Tetragonal HfTa2Mo from first principles

HfTa2Mo was built from TiTa2Mo (P4/mmm) by replacing Ti by Hf.

PBEsol: plane-wave DFT, gave the structure
PET-MAD-S 1.6: machine-learned potential, relaxed for itself

Computing times, on virtual CPUs of a shared Intel Xeon server
Method | k-points | One run
PBEsol | 11×11×6 | 59 s on 1 CPU
r2SCAN | 11×11×6 | 65 s on 1 CPU
HSE06 | 9×9×5 | 55 s on 4 CPUs
PET-MAD-S 1.6 | n/a | under 1 s on 1 CPU
One run is the wall time to compute the 4-atom cell from scratch, at fixed geometry with those k-points, plus any analysis of its bands, orbitals and charges, which differs between methods.

The plasma energy is the unscreened one, from the bands' slopes on the Fermi surface, which was sampled on a fine grid of its own, and not on the k-mesh. It is not the plasmon's energy, which is shifted by transitions between bands. Among metals that have been measured, Drude fits to optical data mostly come within 10% of such values for simple and noble metals. They are up to about 40% lower for transition metals and their compounds, and lower still for strongly correlated ones. The mean over directions is a root mean square. Spin-orbit coupling can matter with Hf and Ta: in tests on metals with 5d elements, it lowered the plasma energy by 5% typically and 17% at most. The resistivity is only the part that phonons cause in a perfect, ordered crystal, by the Boltzmann equation with harmonic phonons and no thermal expansion. In tests, half of 74 compounds measured 1.1 to 2 times r2SCAN's value, or 1.2 to 2.1 times PBEsol's, in part from their defects. A quarter measured more, carbides often several times as much, and a few about a third less than was computed. Spin-orbit coupling is left out, and can matter with Hf or Ta: in tests with Ta, W, Re, Ir and Pt, leaving it out put the resistivity 4 to 36% low. With a mean free path under about 3 nm a real metal's resistivity begins to saturate. That is left out, and may be why PBEsol puts titanium's and vanadium's about 25% high. The mean over directions is the inverse of the mean conductivity, and is near a polycrystal's value.

The crystal is tetragonal (P4/mmm). Its primitive cell in fractional coordinates:
a, b, c = 3.223, 3.223, 6.887 Å; α, β, γ = 90°, 90°, 90°
Hf 0 0 0
Mo 0 0 0.5
Ta 0.5 0.5 0.2773
Ta 0.5 0.5 0.7227

At 0 K, PBEsol finds no imaginary vibration in a supercell of 128 atoms.

Formation energy (eV/atom): PBEsol gives −0.028, PET-MAD-S 1.6 gives −0.095
Volume per atom (Å³): PBEsol gives 17.89, PET-MAD-S 1.6 gives 18.43
Resistivity from phonons at 300 K (mean over directions), in μΩ cm: PBEsol gives 25.5
Drude plasma energy (mean over directions), in eV: PBEsol gives 6.38

It has no band gap in PBEsol. It has none in HSE06 either.